Relaxed structures: Mo2PtNi

In Mo2PtNi, every Pt atom was replaced by Rh or Ir. Each began in the structure of Mo2PtNi, and the atoms and the lattice relaxed within its symmetry.

Mo2PtNi (Pmmm), relaxed in r2SCAN (VASP):
{"group": "Pmmm", "cell": {"a": 2.671, "b": 3.99, "c": 5.312}, "sites": [["Mo", "2q", 0, 0, 0.2347], ["Ni", "1f", 0.5, 0.5, 0], ["Pt", "1h", 0.5, 0.5, 0.5]]}

Mo2PtNi (Pmmm), relaxed in BEEF-vdW (VASP):
{"group": "Pmmm", "cell": {"a": 2.696, "b": 4.013, "c": 5.368}, "sites": [["Mo", "2q", 0, 0, 0.2345], ["Ni", "1f", 0.5, 0.5, 0], ["Pt", "1h", 0.5, 0.5, 0.5]]}

Mo2PtNi (Pmmm), relaxed in LDA (GPAW):
{"group": "Pmmm", "cell": {"a": 2.637, "b": 3.923, "c": 5.243}, "sites": [["Mo", "2q", 0, 0, 0.2354], ["Ni", "1f", 0.5, 0.5, 0], ["Pt", "1h", 0.5, 0.5, 0.5]]}

Mo2RhNi (Pmmm), relaxed in BEEF-vdW (VASP):
{"group": "Pmmm", "cell": {"a": 2.71, "b": 3.9, "c": 5.356}, "sites": [["Mo", "2q", 0, 0, 0.2437], ["Ni", "1f", 0.5, 0.5, 0], ["Rh", "1h", 0.5, 0.5, 0.5]]}

Mo2RhNi (Pmmm), relaxed in LDA (GPAW):
{"group": "Pmmm", "cell": {"a": 2.652, "b": 3.809, "c": 5.24}, "sites": [["Mo", "2q", 0, 0, 0.2439], ["Ni", "1f", 0.5, 0.5, 0], ["Rh", "1h", 0.5, 0.5, 0.5]]}

Mo2IrNi (Pmmm), relaxed in PBEsol (VASP):
{"group": "Pmmm", "cell": {"a": 2.693, "b": 3.857, "c": 5.285}, "sites": [["Ir", "1h", 0.5, 0.5, 0.5], ["Mo", "2q", 0, 0, 0.245], ["Ni", "1f", 0.5, 0.5, 0]]}

Mo2IrNi (Pmmm), relaxed in BEEF-vdW (VASP):
{"group": "Pmmm", "cell": {"a": 2.727, "b": 3.91, "c": 5.356}, "sites": [["Ir", "1h", 0.5, 0.5, 0.5], ["Mo", "2q", 0, 0, 0.2449], ["Ni", "1f", 0.5, 0.5, 0]]}
